Relaxed structures: TaW3S4Se4

In TaW3S4Se4, one Se atom in 8 (site 4 of 4) was replaced by Cl, As or Sb. All runs used one cell of 24 atoms, in which the atoms and the lattice relaxed.

TaW3S4Se4 (Cm), relaxed in rVV10:
{"group": "Cm", "cell": {"a": 25.509, "b": 3.327, "c": 5.752, "beta": 95.43}, "sites": [["S", "2a", 0.0613, 0, 0.3564], ["S", "2a", 0.1894, 0, 0.0595], ["S", "2a", 0.3117, 0, 0.109], ["S", "2a", 0.4409, 0, 0.8123], ["Se", "2a", 0.0689, 0.5, 0.8661], ["Se", "2a", 0.1838, 0.5, 0.5536], ["Se", "2a", 0.3172, 0.5, 0.6118], ["Se", "2a", 0.431, 0.5, 0.3006], ["Ta", "2a", 0.0003, 0.5, 0.4963], ["W", "2a", 0.0008, 0, 0.0029], ["W", "2a", 0.2503, 0, 0.7568], ["W", "2a", 0.2507, 0.5, 0.2435]]}

Cl substituting for Se (site 4 of 4) in TaW3S4Se4 (Cm), 1 in 8, relaxed in r2SCAN+D3(BJ):
24
Lattice="-0.4358 -3.2582 5.6269 0.4358 -3.2582 -5.6269 12.6782 1.6291 -0.1324" pbc="T T T"
Cl 11.35 -1.629 -4.021
S 1.797 -3.258 -3.643
Se 4.87 -1.63 -2.559
Se 8.195 -1.629 -2.293
W 6.454 -3.258 -1.449
W 6.453 0 -1.449
S 11.244 -3.253 -1.154
S 11.244 -0.005 -1.154
Se 1.786 -4.894 -0.777
Se 1.786 -1.622 -0.777
W 0.012 -3.258 0.021
S 4.785 -3.257 0.282
S 4.785 -0.001 0.282
S 7.849 -3.261 0.51
S 7.848 0.002 0.51
W 6.246 -4.887 1.295
W 6.251 -1.629 1.296
Se 10.805 -1.629 1.597
S 1.397 -3.258 1.998
Ta -0.211 -4.864 2.829
Ta -0.211 -1.652 2.829
Se 4.435 -1.628 3.066
Se 7.759 -1.629 3.336
W -0.421 -3.258 5.622

Cl substituting for Se (site 4 of 4) in TaW3S4Se4 (Cm), 1 in 8, relaxed in rVV10:
24
Lattice="-0.4507 -3.3079 5.71 0.4507 -3.3079 -5.71 12.7699 1.6539 -0.1609" pbc="T T T"
Cl 11.419 -1.654 -4.107
S 1.822 -3.308 -3.695
Se 4.891 -1.655 -2.615
Se 8.284 -1.654 -2.337
W 6.506 -3.308 -1.483
W 6.504 0 -1.483
S 11.313 -3.303 -1.2
S 11.313 -0.005 -1.2
Se 1.823 -4.969 -0.785
Se 1.823 -1.647 -0.785
W 0.01 -3.308 0.02
S 4.809 -3.307 0.271
S 4.809 -0.001 0.272
S 7.919 -3.311 0.507
S 7.919 0.003 0.506
W 6.292 -4.962 1.3
W 6.296 -1.654 1.3
Se 10.855 -1.654 1.591
S 1.411 -3.308 2.031
Ta -0.222 -4.937 2.873
Ta -0.222 -1.679 2.873
Se 4.441 -1.653 3.094
Se 7.832 -1.654 3.376
W -0.439 -3.308 5.702

As substituting for Se (site 4 of 4) in TaW3S4Se4 (Cm), 1 in 8, relaxed in r2SCAN+D3(BJ):
24
Lattice="-0.4416 -3.2615 5.6524 0.4413 -3.2615 -5.6524 12.679 1.6312 -0.1458" pbc="T T T"
W 13.104 -1.63 -5.707
As 11.141 -1.63 -4.102
S 1.897 -3.262 -3.658
Ta 0.231 -4.815 -2.863
Ta 0.231 -1.708 -2.863
Se 4.892 -1.629 -2.557
Se 8.21 -1.631 -2.291
W 6.471 -3.261 -1.441
W 6.472 0 -1.44
S 11.266 -3.275 -1.193
S 11.266 0.015 -1.193
Se 1.765 -4.915 -0.792
Se 1.765 -1.608 -0.792
W 12.673 -1.63 -0.18
S 4.801 -3.261 0.294
S 4.802 0 0.295
S 7.859 -3.265 0.525
S 7.859 0.004 0.526
W 6.261 -4.892 1.314
W 6.265 -1.631 1.313
Se 10.827 -1.63 1.567
S 1.348 -3.262 1.976
Se 4.453 -1.632 3.094
Se 7.769 -1.631 3.363

As substituting for Se (site 4 of 4) in TaW3S4Se4 (Cm), 1 in 8, relaxed in rVV10:
24
Lattice="-0.4566 -3.3047 5.736 0.4565 -3.3048 -5.736 12.8032 1.6526 -0.1722" pbc="T T T"
W 0.452 -3.305 -5.65
As 11.234 -1.652 -4.202
S 1.939 -3.305 -3.712
Ta 0.251 -4.877 -2.901
Ta 0.251 -1.732 -2.901
Se 4.918 -1.651 -2.61
Se 8.306 -1.652 -2.332
W 6.528 -3.305 -1.471
W 6.529 0 -1.47
S 11.38 -3.316 -1.24
S 11.38 0.012 -1.24
Se 1.817 -4.979 -0.804
Se 1.817 -1.63 -0.804
W 0.004 -3.305 -0.033
S 4.83 -3.304 0.286
S 4.83 -0.001 0.287
S 7.934 -3.308 0.524
S 7.934 0.003 0.526
W 6.311 -4.957 1.323
W 6.314 -1.653 1.322
Se 10.913 -1.652 1.563
S 1.372 -3.305 2.008
Se 4.463 -1.654 3.125
Se 7.849 -1.652 3.405

Sb substituting for Se (site 4 of 4) in TaW3S4Se4 (Cm), 1 in 8, relaxed in r2SCAN+D3(BJ):
24
Lattice="-0.4701 -3.2325 5.6531 0.4701 -3.2325 -5.6531 13.0514 1.6158 -0.1797" pbc="T T T"
W 0.59 -3.232 -5.622
Sb 11.315 -1.617 -4.215
S 2.021 -3.233 -3.68
Ta 0.371 -4.774 -2.864
Ta 0.372 -1.691 -2.863
Se 5.006 -1.616 -2.56
Se 8.335 -1.617 -2.268
W 6.582 -3.234 -1.431
W 6.582 0.001 -1.431
S 11.747 -3.235 -1.258
S 11.748 0.002 -1.258
Se 1.89 -4.865 -0.812
Se 1.891 -1.6 -0.812
W 0.104 -3.232 -0.038
S 4.899 -3.235 0.295
S 4.899 0.001 0.295
S 7.96 -3.226 0.54
S 7.96 -0.007 0.541
W 6.362 -4.849 1.327
W 6.354 -1.617 1.33
Se 11.237 -1.617 1.485
S 1.459 -3.232 1.969
Se 4.532 -1.618 3.096
Se 7.87 -1.617 3.38

Sb substituting for Se (site 4 of 4) in TaW3S4Se4 (Cm), 1 in 8, relaxed in rVV10:
24
Lattice="-0.4845 -3.282 5.7347 0.4846 -3.282 -5.7347 13.1699 1.6406 -0.2058" pbc="T T T"
W 0.608 -3.282 -5.698
Sb 11.399 -1.642 -4.293
S 2.058 -3.282 -3.726
Ta 0.382 -4.845 -2.899
Ta 0.382 -1.718 -2.899
Se 5.035 -1.64 -2.619
Se 8.433 -1.642 -2.315
W 6.642 -3.284 -1.47
W 6.643 0.001 -1.469
S 11.85 -3.285 -1.296
S 11.85 0.003 -1.296
Se 1.932 -4.937 -0.815
Se 1.933 -1.626 -0.815
W 0.105 -3.282 -0.03
S 4.932 -3.284 0.279
S 4.932 0.001 0.279
S 8.039 -3.275 0.532
S 8.039 -0.008 0.533
W 6.416 -4.923 1.327
W 6.408 -1.642 1.33
Se 11.317 -1.641 1.489
S 1.475 -3.282 2.007
Se 4.547 -1.643 3.119
Se 7.955 -1.641 3.413
